Relaxed structures: Ga4Te2SeS

In Ga4Te2SeS, every Ga atom was replaced by Al or In. Each began in the structure of Ga4Te2SeS, and the atoms and the lattice relaxed within its symmetry.

In4Te2SeS (P3m1), relaxed in PBE+D3(BJ) (VASP) (doubtful):
{"group": "P3m1", "cell": {"a": 4.15, "c": 17.048}, "sites": [["In", "1a", 0, 0, 0.6703], ["In", "1a", 0, 0, 0.833], ["In", "1c", "2/3", "1/3", 0.1631], ["In", "1c", "2/3", "1/3", 0.3277], ["S", "1a", 0, 0, 0.1036], ["Se", "1a", 0, 0, 0.3994], ["Te", "1c", "2/3", "1/3", 0.5827], ["Te", "1c", "2/3", "1/3", 0.9202]]}

Al4Te2SeS (P3m1), held on the lattice of Ga4Te2SeS, relaxed in PBE+D3(BJ) (VASP):
{"group": "P3m1", "cell": {"a": 3.895, "c": 16.102}, "sites": [["Al", "1a", 0, 0, 0.6739], ["Al", "1a", 0, 0, 0.8315], ["Al", "1c", "2/3", "1/3", 0.1649], ["Al", "1c", "2/3", "1/3", 0.3231], ["S", "1a", 0, 0, 0.1106], ["Se", "1a", 0, 0, 0.3906], ["Te", "1c", "2/3", "1/3", 0.5892], ["Te", "1c", "2/3", "1/3", 0.9161]]}
